Relaxed structures: Pt3Ag

Biaxial strain was applied to Pt3Ag in the (001) plane. Positive strain is tensile. The atoms and the rest of the lattice relaxed, so that the only stress is the imposed one.

Pt3Ag (Pm-3m), +0.8% biaxial strain in the (001) plane, relaxed in r2SCAN (our DFT code):
{"group": "P4/mmm", "cell": {"a": 4.0, "c": 3.924}, "sites": [["Ag", "1a", 0, 0, 0], ["Pt", "1c", 0.5, 0.5, 0], ["Pt", "2e", 0, 0.5, 0.5]]}

Pt3Ag (Pm-3m), +0.8% biaxial strain in the (001) plane, relaxed in PBEsol (our DFT code):
{"group": "P4/mmm", "cell": {"a": 3.972, "c": 3.896}, "sites": [["Ag", "1a", 0, 0, 0], ["Pt", "1c", 0.5, 0.5, 0], ["Pt", "2e", 0, 0.5, 0.5]]}

Pt3Ag (Pm-3m), +0.8% biaxial strain in the (001) plane, relaxed in HSE06 (our DFT code):
{"group": "P4/mmm", "cell": {"a": 3.992, "c": 3.913}, "sites": [["Ag", "1a", 0, 0, 0], ["Pt", "1c", 0.5, 0.5, 0], ["Pt", "2e", 0, 0.5, 0.5]]}

Pt3Ag (Pm-3m), +0.8% biaxial strain in the (001) plane, relaxed in LDA (SIESTA):
{"group": "P4/mmm", "cell": {"a": 3.944, "c": 3.862}, "sites": [["Ag", "1a", 0, 0, 0], ["Pt", "1c", 0.5, 0.5, 0], ["Pt", "2e", 0, 0.5, 0.5]]}

Pt3Ag (Pm-3m), +1.6% biaxial strain in the (001) plane, relaxed in r2SCAN (our DFT code):
{"group": "P4/mmm", "cell": {"a": 4.032, "c": 3.877}, "sites": [["Ag", "1a", 0, 0, 0], ["Pt", "1c", 0.5, 0.5, 0], ["Pt", "2e", 0, 0.5, 0.5]]}

Pt3Ag (Pm-3m), +1.6% biaxial strain in the (001) plane, relaxed in PBEsol (our DFT code):
{"group": "P4/mmm", "cell": {"a": 4.003, "c": 3.851}, "sites": [["Ag", "1a", 0, 0, 0], ["Pt", "1c", 0.5, 0.5, 0], ["Pt", "2e", 0, 0.5, 0.5]]}

Pt3Ag (Pm-3m), +1.6% biaxial strain in the (001) plane, relaxed in HSE06 (our DFT code):
{"group": "P4/mmm", "cell": {"a": 4.023, "c": 3.868}, "sites": [["Ag", "1a", 0, 0, 0], ["Pt", "1c", 0.5, 0.5, 0], ["Pt", "2e", 0, 0.5, 0.5]]}

Pt3Ag (Pm-3m), +1.6% biaxial strain in the (001) plane, relaxed in LDA (SIESTA):
{"group": "P4/mmm", "cell": {"a": 3.975, "c": 3.816}, "sites": [["Ag", "1a", 0, 0, 0], ["Pt", "1c", 0.5, 0.5, 0], ["Pt", "2e", 0, 0.5, 0.5]]}

Pt3Ag (Pm-3m), +2.4% biaxial strain in the (001) plane, relaxed in r2SCAN (our DFT code):
{"group": "P4/mmm", "cell": {"a": 4.064, "c": 3.83}, "sites": [["Ag", "1a", 0, 0, 0], ["Pt", "1c", 0.5, 0.5, 0], ["Pt", "2e", 0, 0.5, 0.5]]}

Pt3Ag (Pm-3m), +2.4% biaxial strain in the (001) plane, relaxed in PBEsol (our DFT code):
{"group": "P4/mmm", "cell": {"a": 4.035, "c": 3.805}, "sites": [["Ag", "1a", 0, 0, 0], ["Pt", "1c", 0.5, 0.5, 0], ["Pt", "2e", 0, 0.5, 0.5]]}

Pt3Ag (Pm-3m), +2.4% biaxial strain in the (001) plane, relaxed in vdW-DF3-opt2 (Quantum ESPRESSO):
{"group": "P4/mmm", "cell": {"a": 4.065, "c": 3.832}, "sites": [["Ag", "1a", 0, 0, 0], ["Pt", "1c", 0.5, 0.5, 0], ["Pt", "2e", 0, 0.5, 0.5]]}

Pt3Ag (Pm-3m), +2.4% biaxial strain in the (001) plane, relaxed in HSE06 (our DFT code):
{"group": "P4/mmm", "cell": {"a": 4.055, "c": 3.824}, "sites": [["Ag", "1a", 0, 0, 0], ["Pt", "1c", 0.5, 0.5, 0], ["Pt", "2e", 0, 0.5, 0.5]]}

Pt3Ag (Pm-3m), +2.4% biaxial strain in the (001) plane, relaxed in LDA (SIESTA):
{"group": "P4/mmm", "cell": {"a": 4.007, "c": 3.769}, "sites": [["Ag", "1a", 0, 0, 0], ["Pt", "1c", 0.5, 0.5, 0], ["Pt", "2e", 0, 0.5, 0.5]]}

Pt3Ag (Pm-3m), +2.4% biaxial strain in the (001) plane, other dimensions held, relaxed in r2SCAN (our DFT code):
{"group": "P4/mmm", "cell": {"a": 4.064, "c": 3.969}, "sites": [["Ag", "1a", 0, 0, 0], ["Pt", "1c", 0.5, 0.5, 0], ["Pt", "2e", 0, 0.5, 0.5]]}

Pt3Ag (Pm-3m), +2.4% biaxial strain in the (001) plane, other dimensions held, relaxed in PBEsol (our DFT code):
{"group": "P4/mmm", "cell": {"a": 4.035, "c": 3.94}, "sites": [["Ag", "1a", 0, 0, 0], ["Pt", "1c", 0.5, 0.5, 0], ["Pt", "2e", 0, 0.5, 0.5]]}

Pt3Ag (Pm-3m), +2.4% biaxial strain in the (001) plane, other dimensions held, relaxed in HSE06 (our DFT code):
{"group": "P4/mmm", "cell": {"a": 4.055, "c": 3.96}, "sites": [["Ag", "1a", 0, 0, 0], ["Pt", "1c", 0.5, 0.5, 0], ["Pt", "2e", 0, 0.5, 0.5]]}

Pt3Ag (Pm-3m), +2.4% biaxial strain in the (001) plane, other dimensions held, relaxed in LDA (SIESTA):
{"group": "P4/mmm", "cell": {"a": 4.007, "c": 3.913}, "sites": [["Ag", "1a", 0, 0, 0], ["Pt", "1c", 0.5, 0.5, 0], ["Pt", "2e", 0, 0.5, 0.5]]}
